Relaxed structures: Cd3Zn2S4Te

In Cd3Zn2S4Te, every Cd atom was replaced by Hg or Pb. Each began in the structure of Cd3Zn2S4Te, and the atoms and the lattice relaxed within its symmetry.

Cd3Zn2S4Te (R3m), relaxed in HISS:
{"group": "R3m", "cell": {"a": 4.109, "c": 50.401}, "sites": [["Cd", "3a", 0, 0, 0.3975], ["Cd", "3a", 0, 0, 0.7986], ["Cd", "3a", 0, 0, 0.9967], ["S", "3a", 0, 0, 0.0469], ["S", "3a", 0, 0, 0.254], ["S", "3a", 0, 0, 0.4477], ["S", "3a", 0, 0, 0.6463], ["Te", "3a", 0, 0, 0.8543], ["Zn", "3a", 0, 0, 0.2079], ["Zn", "3a", 0, 0, 0.6001]]}

Hg3Zn2S4Te (R3m), relaxed in PBEsol:
{"group": "R3m", "cell": {"a": 4.106, "c": 50.391}, "sites": [["Hg", "3a", 0, 0, 0.3978], ["Hg", "3a", 0, 0, 0.7997], ["Hg", "3a", 0, 0, 0.9964], ["S", "3a", 0, 0, 0.0464], ["S", "3a", 0, 0, 0.2539], ["S", "3a", 0, 0, 0.4479], ["S", "3a", 0, 0, 0.6454], ["Te", "3a", 0, 0, 0.8548], ["Zn", "3a", 0, 0, 0.2082], ["Zn", "3a", 0, 0, 0.5996]]}

Hg3Zn2S4Te (R3m), relaxed in HISS:
{"group": "R3m", "cell": {"a": 4.119, "c": 50.495}, "sites": [["Hg", "3a", 0, 0, 0.0034], ["Hg", "3a", 0, 0, 0.2005], ["Hg", "3a", 0, 0, 0.6022], ["S", "3a", 0, 0, 0.3542], ["S", "3a", 0, 0, 0.5522], ["S", "3a", 0, 0, 0.7463], ["S", "3a", 0, 0, 0.9534], ["Te", "3a", 0, 0, 0.1456], ["Zn", "3a", 0, 0, 0.4002], ["Zn", "3a", 0, 0, 0.7922]]}

Pb3Zn2S4Te (R3m), unstable to distortion according to a learned potential, relaxed in PBEsol:
{"group": "R3m", "cell": {"a": 4.043, "c": 61.181}, "sites": [["Pb", "3a", 0, 0, 0.3986], ["Pb", "3a", 0, 0, 0.8064], ["Pb", "3a", 0, 0, 0.9912], ["S", "3a", 0, 0, 0.0419], ["S", "3a", 0, 0, 0.2533], ["S", "3a", 0, 0, 0.4498], ["S", "3a", 0, 0, 0.6345], ["Te", "3a", 0, 0, 0.8639], ["Zn", "3a", 0, 0, 0.2148], ["Zn", "3a", 0, 0, 0.5955]]}

Pb3Zn2S4Te (R3m), unstable to distortion according to a learned potential, relaxed in HISS:
{"group": "R3m", "cell": {"a": 4.103, "c": 61.303}, "sites": [["Pb", "3a", 0, 0, 0.0098], ["Pb", "3a", 0, 0, 0.1935], ["Pb", "3a", 0, 0, 0.6014], ["S", "3a", 0, 0, 0.3652], ["S", "3a", 0, 0, 0.5492], ["S", "3a", 0, 0, 0.7465], ["S", "3a", 0, 0, 0.9573], ["Te", "3a", 0, 0, 0.1354], ["Zn", "3a", 0, 0, 0.4056], ["Zn", "3a", 0, 0, 0.7861]]}

Hg3Zn2S4Te (R3m), held on the lattice of Cd3Zn2S4Te, relaxed in r2SCAN:
{"group": "R3m", "cell": {"a": 4.121, "c": 50.561}, "sites": [["Hg", "3a", 0, 0, 0.3979], ["Hg", "3a", 0, 0, 0.8], ["Hg", "3a", 0, 0, 0.9964], ["S", "3a", 0, 0, 0.0463], ["S", "3a", 0, 0, 0.2538], ["S", "3a", 0, 0, 0.4479], ["S", "3a", 0, 0, 0.6451], ["Te", "3a", 0, 0, 0.855], ["Zn", "3a", 0, 0, 0.2081], ["Zn", "3a", 0, 0, 0.5995]]}

Hg3Zn2S4Te (R3m), held on the lattice of Cd3Zn2S4Te, relaxed in PBEsol:
{"group": "R3m", "cell": {"a": 4.086, "c": 50.138}, "sites": [["Hg", "3a", 0, 0, 0.3978], ["Hg", "3a", 0, 0, 0.7997], ["Hg", "3a", 0, 0, 0.9964], ["S", "3a", 0, 0, 0.0464], ["S", "3a", 0, 0, 0.254], ["S", "3a", 0, 0, 0.4479], ["S", "3a", 0, 0, 0.6453], ["Te", "3a", 0, 0, 0.8548], ["Zn", "3a", 0, 0, 0.2082], ["Zn", "3a", 0, 0, 0.5995]]}

Hg3Zn2S4Te (R3m), held on the lattice of Cd3Zn2S4Te, relaxed in HISS:
{"group": "R3m", "cell": {"a": 4.109, "c": 50.4}, "sites": [["Hg", "3a", 0, 0, 0.0034], ["Hg", "3a", 0, 0, 0.2004], ["Hg", "3a", 0, 0, 0.6022], ["S", "3a", 0, 0, 0.3543], ["S", "3a", 0, 0, 0.5522], ["S", "3a", 0, 0, 0.7462], ["S", "3a", 0, 0, 0.9534], ["Te", "3a", 0, 0, 0.1456], ["Zn", "3a", 0, 0, 0.4002], ["Zn", "3a", 0, 0, 0.7922]]}
